Relaxed structures: W2Se3S

Biaxial strain was applied to W2Se3S in the (001) plane. Positive strain is tensile. Indices refer to the conventional cell of the ordered crystal (Cm). On the hexagonal axes of the simpler crystal in which Se and S aren't told apart, (001) is of the type {0001}. The atoms and the rest of the lattice relaxed, so that the only stress is the imposed one.

W2Se3S (Cm), relaxed in r2SCAN+rVV10 (VASP):
{"group": "Cm", "cell": {"a": 11.311, "b": 6.529, "c": 7.531, "beta": 119.68}, "sites": [["S", "2a", 0.0901, 0.5, 0.767], ["S", "2a", 0.2424, 0, 0.2287], ["Se", "2a", 0.0802, 0, 0.7379], ["Se", "2a", 0.2519, 0.5, 0.258], ["Se", "4b", 0.3317, 0.2499, 0.7425], ["Se", "4b", 0.4999, 0.2493, 0.2534], ["W", "2a", 0.0009, 0, 0.9983], ["W", "2a", 0.0011, 0.5, 0.9981], ["W", "4b", 0.2477, 0.25, 0.9979]]}

W2Se3S (Cm), +0.8% biaxial strain in the (001) plane, relaxed in r2SCAN+D3(BJ) (VASP):
{"group": "Cm", "cell": {"a": 11.406, "b": 6.585, "c": 7.48, "beta": 120.21}, "sites": [["S", "2a", 0.0896, 0.5, 0.7656], ["S", "2a", 0.2429, 0, 0.2301], ["Se", "2a", 0.0795, 0, 0.736], ["Se", "2a", 0.2526, 0.5, 0.26], ["Se", "4b", 0.0005, 0.2508, 0.255], ["Se", "4b", 0.3311, 0.2499, 0.7409], ["W", "2a", 0.0011, 0, 0.9983], ["W", "2a", 0.0013, 0.5, 0.998], ["W", "4b", 0.2475, 0.25, 0.9979]]}

W2Se3S (Cm), +0.8% biaxial strain in the (001) plane, relaxed in rev-vdW-DF2 (Quantum ESPRESSO):
{"group": "Cm", "cell": {"a": 11.416, "b": 6.59, "c": 7.487, "beta": 120.18}, "sites": [["S", "2a", 0.0889, 0.5, 0.7633], ["S", "2a", 0.2436, 0, 0.2324], ["Se", "2a", 0.0788, 0, 0.7337], ["Se", "2a", 0.2533, 0.5, 0.2622], ["Se", "4b", 0.0012, 0.251, 0.2576], ["Se", "4b", 0.3304, 0.2499, 0.7384], ["W", "2a", 0.001, 0, 0.9985], ["W", "2a", 0.0012, 0.5, 0.9979], ["W", "4b", 0.2476, 0.25, 0.9979]]}

W2Se3S (Cm), +0.8% biaxial strain in the (001) plane, relaxed in r2SCAN+rVV10 (VASP):
{"group": "Cm", "cell": {"a": 11.401, "b": 6.582, "c": 7.519, "beta": 120.0}, "sites": [["S", "2a", 0.0901, 0.5, 0.7672], ["S", "2a", 0.2423, 0, 0.2285], ["Se", "2a", 0.0802, 0, 0.738], ["Se", "2a", 0.2519, 0.5, 0.2579], ["Se", "4b", 0.3318, 0.2499, 0.7429], ["Se", "4b", 0.4998, 0.2492, 0.2531], ["W", "2a", 0.001, 0, 0.9983], ["W", "2a", 0.0012, 0.5, 0.998], ["W", "4b", 0.2476, 0.25, 0.9979]]}

W2Se3S (Cm), +1.6% biaxial strain in the (001) plane, relaxed in r2SCAN+D3(BJ) (VASP):
{"group": "Cm", "cell": {"a": 11.497, "b": 6.637, "c": 7.47, "beta": 120.52}, "sites": [["S", "2a", 0.0897, 0.5, 0.7658], ["S", "2a", 0.2429, 0, 0.2299], ["Se", "2a", 0.0795, 0, 0.7361], ["Se", "2a", 0.2526, 0.5, 0.2599], ["Se", "4b", 0.0004, 0.2509, 0.2547], ["Se", "4b", 0.3312, 0.2499, 0.7413], ["W", "2a", 0.0012, 0, 0.9983], ["W", "2a", 0.0014, 0.5, 0.998], ["W", "4b", 0.2474, 0.25, 0.9979]]}

W2Se3S (Cm), +1.6% biaxial strain in the (001) plane, relaxed in rev-vdW-DF2 (Quantum ESPRESSO):
{"group": "Cm", "cell": {"a": 11.506, "b": 6.643, "c": 7.474, "beta": 120.51}, "sites": [["S", "2a", 0.0889, 0.5, 0.7634], ["S", "2a", 0.2436, 0, 0.2323], ["Se", "2a", 0.0787, 0, 0.7337], ["Se", "2a", 0.2533, 0.5, 0.2622], ["Se", "4b", 0.0012, 0.251, 0.2573], ["Se", "4b", 0.3304, 0.2499, 0.7386], ["W", "2a", 0.0012, 0, 0.9985], ["W", "2a", 0.0013, 0.5, 0.9979], ["W", "4b", 0.2475, 0.25, 0.9979]]}

W2Se3S (Cm), +1.6% biaxial strain in the (001) plane, relaxed in r2SCAN+rVV10 (VASP):
{"group": "Cm", "cell": {"a": 11.492, "b": 6.634, "c": 7.507, "beta": 120.33}, "sites": [["S", "2a", 0.0902, 0.5, 0.7673], ["S", "2a", 0.2424, 0, 0.2284], ["Se", "2a", 0.0801, 0, 0.738], ["Se", "2a", 0.252, 0.5, 0.258], ["Se", "4b", 0.3318, 0.2499, 0.7432], ["Se", "4b", 0.4998, 0.2492, 0.2528], ["W", "2a", 0.0012, 0, 0.9983], ["W", "2a", 0.0014, 0.5, 0.998], ["W", "4b", 0.2474, 0.25, 0.9979]]}

W2Se3S (Cm), +2.4% biaxial strain in the (001) plane, relaxed in r2SCAN+D3(BJ) (VASP):
{"group": "Cm", "cell": {"a": 11.588, "b": 6.689, "c": 7.462, "beta": 120.84}, "sites": [["S", "2a", 0.0897, 0.5, 0.7661], ["S", "2a", 0.2428, 0, 0.2297], ["Se", "2a", 0.0795, 0, 0.7362], ["Se", "2a", 0.2526, 0.5, 0.2598], ["Se", "4b", 0.0003, 0.2509, 0.2543], ["Se", "4b", 0.3313, 0.2499, 0.7417], ["W", "2a", 0.0013, 0, 0.9984], ["W", "2a", 0.0015, 0.5, 0.998], ["W", "4b", 0.2473, 0.25, 0.9979]]}

W2Se3S (Cm), +2.4% biaxial strain in the (001) plane, relaxed in rev-vdW-DF2 (Quantum ESPRESSO):
{"group": "Cm", "cell": {"a": 11.597, "b": 6.695, "c": 7.463, "beta": 120.83}, "sites": [["S", "2a", 0.089, 0.5, 0.7636], ["S", "2a", 0.2436, 0, 0.2321], ["Se", "2a", 0.0787, 0, 0.7337], ["Se", "2a", 0.2534, 0.5, 0.2622], ["Se", "4b", 0.0011, 0.251, 0.257], ["Se", "4b", 0.3305, 0.2499, 0.739], ["W", "2a", 0.0013, 0, 0.9986], ["W", "2a", 0.0014, 0.5, 0.9978], ["W", "4b", 0.2473, 0.25, 0.9979]]}

W2Se3S (Cm), +2.4% biaxial strain in the (001) plane, relaxed in r2SCAN+rVV10 (VASP):
{"group": "Cm", "cell": {"a": 11.582, "b": 6.686, "c": 7.496, "beta": 120.66}, "sites": [["S", "2a", 0.0902, 0.5, 0.7675], ["S", "2a", 0.2424, 0, 0.2283], ["Se", "2a", 0.0801, 0, 0.738], ["Se", "2a", 0.252, 0.5, 0.258], ["Se", "4b", 0.3319, 0.2499, 0.7435], ["Se", "4b", 0.4997, 0.2491, 0.2525], ["W", "2a", 0.0013, 0, 0.9983], ["W", "2a", 0.0015, 0.5, 0.998], ["W", "4b", 0.2473, 0.25, 0.9979]]}

W2Se3S (Cm), +2.4% biaxial strain in the (001) plane, other dimensions held, relaxed in r2SCAN+D3(BJ) (VASP):
{"group": "Cm", "cell": {"a": 11.588, "b": 6.689, "c": 7.533, "beta": 120.47}, "sites": [["S", "2a", 0.0908, 0.5, 0.7692], ["S", "2a", 0.2417, 0, 0.2266], ["Se", "2a", 0.0806, 0, 0.7392], ["Se", "2a", 0.2515, 0.5, 0.2568], ["Se", "4b", 0.3324, 0.2499, 0.7448], ["Se", "4b", 0.4992, 0.2492, 0.2512], ["W", "2a", 0.0013, 0, 0.9982], ["W", "2a", 0.0015, 0.5, 0.9981], ["W", "4b", 0.2473, 0.25, 0.9979]]}

W2Se3S (Cm), +2.4% biaxial strain in the (001) plane, other dimensions held, relaxed in rev-vdW-DF2 (Quantum ESPRESSO):
{"group": "Cm", "cell": {"a": 11.597, "b": 6.695, "c": 7.543, "beta": 120.44}, "sites": [["S", "2a", 0.0902, 0.5, 0.7671], ["S", "2a", 0.2424, 0, 0.2286], ["Se", "2a", 0.08, 0, 0.7371], ["Se", "2a", 0.2522, 0.5, 0.2588], ["Se", "4b", 0.3317, 0.2499, 0.7425], ["Se", "4b", 0.4999, 0.2491, 0.2534], ["W", "2a", 0.0013, 0, 0.9984], ["W", "2a", 0.0014, 0.5, 0.9979], ["W", "4b", 0.2474, 0.25, 0.9979]]}

W2Se3S (Cm), +2.4% biaxial strain in the (001) plane, other dimensions held, relaxed in r2SCAN+rVV10 (VASP):
{"group": "Cm", "cell": {"a": 11.582, "b": 6.686, "c": 7.576, "beta": 120.27}, "sites": [["S", "2a", 0.0914, 0.5, 0.7709], ["S", "2a", 0.2411, 0, 0.2249], ["Se", "2a", 0.0813, 0, 0.7413], ["Se", "2a", 0.2508, 0.5, 0.2546], ["Se", "4b", 0.3331, 0.2499, 0.7469], ["Se", "4b", 0.4985, 0.2493, 0.249], ["W", "2a", 0.0013, 0, 0.9981], ["W", "2a", 0.0015, 0.5, 0.9981], ["W", "4b", 0.2473, 0.25, 0.9979]]}
